Relaxed structures: Mg2Pd4Sn3

Films of Mg2Pd4Sn3 were cut with (001) or (110) faces. Each has the bulk's composition, and bare surfaces. Indices refer to the conventional cell of the ordered crystal (C2/m). On the hexagonal axes of the simpler crystal in which Mg and Pd aren't told apart, (001) is of the type {0001}. The in-plane lattice was held at the bulk's, and all atoms relaxed.

Mg2Pd4Sn3 (C2/m), relaxed in PBEsol:
{"group": "C2/m", "cell": {"a": 7.855, "b": 4.549, "c": 9.517, "beta": 106.2}, "sites": [["Mg", "4i", 0.0997, 0.5, 0.7981], ["Pd", "4i", 0.1004, 0, 0.3021], ["Pd", "4i", 0.2012, 0.5, 0.1055], ["Sn", "2a", 0, 0, 0], ["Sn", "4i", 0.1996, 0, 0.598]]}

The (001) surface of Mg2Pd4Sn3 (C2/m), 9.1 Å film, relaxed in r2SCAN:
9
Lattice="4.5574 0.0012 0 -2.2671 3.9535 0 0 0 20.3475" pbc="T T F"
Sn 4.533 0.015 6.441
Pd 2.259 1.333 7.473
Mg -0.019 2.652 8.221
Pd 4.529 0.017 9.246
Sn 2.25 1.337 10.174
Pd -0.028 2.657 11.101
Mg 4.52 0.023 12.127
Pd 2.242 1.342 12.874
Sn -0.032 2.659 13.906

The (001) surface of Mg2Pd4Sn3 (C2/m), 9.1 Å film, relaxed in PBEsol:
9
Lattice="4.5384 -0.0001 0 -2.2587 3.9364 0 0 0 20.3475" pbc="T T F"
Sn 4.513 0.014 6.464
Pd 2.248 1.327 7.479
Mg -0.02 2.64 8.23
Pd 4.51 0.017 9.257
Sn 2.241 1.331 10.174
Pd -0.028 2.645 11.091
Mg 4.502 0.021 12.117
Pd 2.234 1.335 12.869
Sn -0.032 2.647 13.883

The (110) surface of Mg2Pd4Sn3 (C2/m), 7.8 Å film, relaxed in r2SCAN:
18
Lattice="4.5574 0.0027 0 -2.2446 9.2869 0 0 0 20.014" pbc="T T F"
Mg 2.336 7.124 6.703
Pd 0.021 0.657 7.164
Sn 0.031 3.37 7.208
Pd 0.058 6.017 7.738
Sn 0.056 8.762 7.845
Pd 2.299 2.216 8.35
Sn 2.33 4.886 8.9
Pd 2.323 7.672 9.376
Mg 0.02 1.137 9.669
Mg 0.045 6.44 10.345
Pd 0.055 9.195 10.637
Sn 2.293 2.694 11.114
Pd 2.323 5.364 11.664
Sn 2.321 8.104 12.169
Pd 0.007 1.56 12.276
Sn 0.034 4.207 12.806
Pd 0.044 6.92 12.85
Mg 2.286 0.456 13.311

The (110) surface of Mg2Pd4Sn3 (C2/m), 7.8 Å film, relaxed in PBEsol:
18
Lattice="4.5384 0.0001 0 -2.2406 9.2354 0 0 0 20.014" pbc="T T F"
Mg 2.318 7.047 6.668
Pd 0.018 0.616 7.223
Sn 0.029 3.304 7.227
Pd 0.051 5.947 7.698
Sn 0.048 8.677 7.897
Pd 2.289 2.167 8.375
Sn 2.314 4.846 8.889
Pd 2.313 7.639 9.342
Mg 0.018 1.155 9.714
Mg 0.042 6.379 10.3
Pd 0.045 9.13 10.672
Sn 2.284 2.688 11.125
Pd 2.31 5.367 11.639
Sn 2.31 8.092 12.116
Pd 0.009 1.587 12.316
Sn 0.031 4.23 12.787
Pd 0.042 6.918 12.791
Mg 2.28 0.487 13.346
